Relaxed structures: GeSb2SeTe3

In a sheet of GeSb2SeTe3, every Sb atom was replaced by Sc or Bi. Each began in the structure of GeSb2SeTe3, and the atoms and the in-plane lattice relaxed within its symmetry.

A sheet of GeSc2SeTe3, relaxed in PBE (GPAW):
7
Lattice="-4.0114 0 0 2.0057 -3.474 0 0 0 23.8328" pbc="T T F"
Te 0 0 6.736
Sc -2.006 -1.158 8.364
Se 0 -2.316 10.077
Sc 0 0 11.698
Te -2.006 -1.158 13.397
Ge 0 -2.316 15.875
Te 0 0 17.387
